Relaxed structures: Hf2ZrS2Se4

In Hf2ZrS2Se4, one Zr atom in 4 was replaced by Nb, Sb or Ta. All runs used one cell of 36 atoms, in which the atoms and the lattice relaxed.

Hf2ZrS2Se4 (P-3m1), relaxed in r2SCAN+D3(BJ):
{"group": "P-3m1", "cell": {"a": 3.726, "c": 18.266}, "sites": [["Hf", "2c", 0, 0, 0.328], ["S", "2d", "1/3", "2/3", 0.2531], ["Se", "2d", "1/3", "2/3", 0.585], ["Se", "2d", "1/3", "2/3", 0.9129], ["Zr", "1a", 0, 0, 0]]}

Hf2ZrS2Se4 (P-3m1), relaxed in rVV10:
{"group": "P-3m1", "cell": {"a": 3.767, "c": 18.23}, "sites": [["Hf", "2c", 0, 0, 0.3278], ["S", "2d", "1/3", "2/3", 0.2521], ["Se", "2d", "1/3", "2/3", 0.5831], ["Se", "2d", "1/3", "2/3", 0.9112], ["Zr", "1a", 0, 0, 0]]}

Hf2ZrS2Se4 (P-3m1), relaxed in HSE06+D3(BJ):
{"group": "P-3m1", "cell": {"a": 3.675, "c": 17.625}, "sites": [["Hf", "2c", 0, 0, 0.3281], ["S", "2d", "1/3", "2/3", 0.7505], ["Se", "2d", "1/3", "2/3", 0.0906], ["Se", "2d", "1/3", "2/3", 0.419], ["Zr", "1a", 0, 0, 0]]}

Nb substituting for Zr in Hf2ZrS2Se4 (P-3m1), 1 in 4, spin-polarized, relaxed in r2SCAN+D3(BJ):
{"group": "P-3m1", "cell": {"a": 7.405, "c": 18.274}, "sites": [["Hf", "2c", 0, 0, 0.3279], ["Hf", "6i", 0, 0.5, 0.3276], ["Nb", "1a", 0, 0, 0], ["S", "2d", "1/3", "2/3", 0.252], ["S", "6i", 0.1666, 0.3331, 0.7477], ["Se", "2d", "1/3", "2/3", 0.585], ["Se", "2d", "1/3", "2/3", 0.9123], ["Se", "6i", 0.1629, 0.3259, 0.0868], ["Se", "6i", 0.1668, 0.3336, 0.4151], ["Zr", "3e", 0, 0.5, 0]]}

Nb substituting for Zr in Hf2ZrS2Se4 (P-3m1), 1 in 4, spin-polarized, relaxed in rVV10:
{"group": "P-3m1", "cell": {"a": 7.486, "c": 18.257}, "sites": [["Hf", "2c", 0, 0, 0.3277], ["Hf", "6i", 0, 0.5, 0.3274], ["Nb", "1a", 0, 0, 0], ["S", "2d", "1/3", "2/3", 0.251], ["S", "6i", 0.1665, 0.3331, 0.7487], ["Se", "2d", "1/3", "2/3", 0.5831], ["Se", "2d", "1/3", "2/3", 0.9106], ["Se", "6i", 0.163, 0.3261, 0.0885], ["Se", "6i", 0.1668, 0.3336, 0.417], ["Zr", "3e", 0, 0.5, 0]]}

Sb substituting for Zr in Hf2ZrS2Se4 (P-3m1), 1 in 4, relaxed in r2SCAN+D3(BJ):
{"group": "P-3m1", "cell": {"a": 7.478, "c": 18.29}, "sites": [["Hf", "2c", 0, 0, 0.3286], ["Hf", "6i", 0.0002, 0.5001, 0.6715], ["S", "2d", "1/3", "2/3", 0.2538], ["S", "6i", 0.1667, 0.3334, 0.7458], ["Sb", "1a", 0, 0, 0], ["Se", "2d", "1/3", "2/3", 0.5849], ["Se", "2d", "1/3", "2/3", 0.9132], ["Se", "6i", 0.1668, 0.3335, 0.4151], ["Se", "6i", 0.1692, 0.3384, 0.0878], ["Zr", "3e", 0, 0.5, 0]]}

Sb substituting for Zr in Hf2ZrS2Se4 (P-3m1), 1 in 4, relaxed in rVV10:
{"group": "P-3m1", "cell": {"a": 7.563, "c": 18.276}, "sites": [["Hf", "2c", 0, 0, 0.3285], ["Hf", "6i", 0.0002, 0.5001, 0.6714], ["S", "2d", "1/3", "2/3", 0.2534], ["S", "6i", 0.1667, 0.3334, 0.7465], ["Sb", "1a", 0, 0, 0], ["Se", "2d", "1/3", "2/3", 0.5828], ["Se", "2d", "1/3", "2/3", 0.9107], ["Se", "6i", 0.1667, 0.3334, 0.4171], ["Se", "6i", 0.1722, 0.3444, 0.0902], ["Zr", "3e", 0, 0.5, 0]]}

Ta substituting for Zr in Hf2ZrS2Se4 (P-3m1), 1 in 4, spin-polarized, relaxed in r2SCAN+D3(BJ):
{"group": "P-3m1", "cell": {"a": 7.399, "c": 18.287}, "sites": [["Hf", "2c", 0, 0, 0.3279], ["Hf", "6i", 0, 0.5, 0.3277], ["S", "2d", "1/3", "2/3", 0.252], ["S", "6i", 0.1666, 0.3331, 0.7477], ["Se", "2d", "1/3", "2/3", 0.5849], ["Se", "2d", "1/3", "2/3", 0.912], ["Se", "6i", 0.1614, 0.3229, 0.0866], ["Se", "6i", 0.1668, 0.3336, 0.4152], ["Ta", "1a", 0, 0, 0], ["Zr", "3e", 0, 0.5, 0]]}

Ta substituting for Zr in Hf2ZrS2Se4 (P-3m1), 1 in 4, spin-polarized, relaxed in rVV10:
{"group": "P-3m1", "cell": {"a": 7.479, "c": 18.272}, "sites": [["Hf", "2c", 0, 0, 0.3278], ["Hf", "6i", 0, 0.5, 0.3275], ["S", "2d", "1/3", "2/3", 0.2509], ["S", "6i", 0.1665, 0.333, 0.7487], ["Se", "2d", "1/3", "2/3", 0.5831], ["Se", "2d", "1/3", "2/3", 0.9105], ["Se", "6i", 0.1617, 0.3233, 0.0884], ["Se", "6i", 0.1669, 0.3337, 0.4171], ["Ta", "1a", 0, 0, 0], ["Zr", "3e", 0, 0.5, 0]]}

Ta substituting for Zr in Hf2ZrS2Se4 (P-3m1), 1 in 4, spin-polarized, relaxed in HSE06+D3(BJ):
{"group": "P-3m1", "cell": {"a": 7.288, "c": 17.648}, "sites": [["Hf", "2c", 0, 0, 0.3282], ["Hf", "6i", 0, 0.5, 0.3277], ["S", "2d", "1/3", "2/3", 0.248], ["S", "6i", 0.1665, 0.3329, 0.7515], ["Se", "2d", "1/3", "2/3", 0.5809], ["Se", "2d", "1/3", "2/3", 0.9085], ["Se", "6i", 0.1615, 0.323, 0.0903], ["Se", "6i", 0.1669, 0.3338, 0.4193], ["Ta", "1a", 0, 0, 0], ["Zr", "3e", 0, 0.5, 0]]}
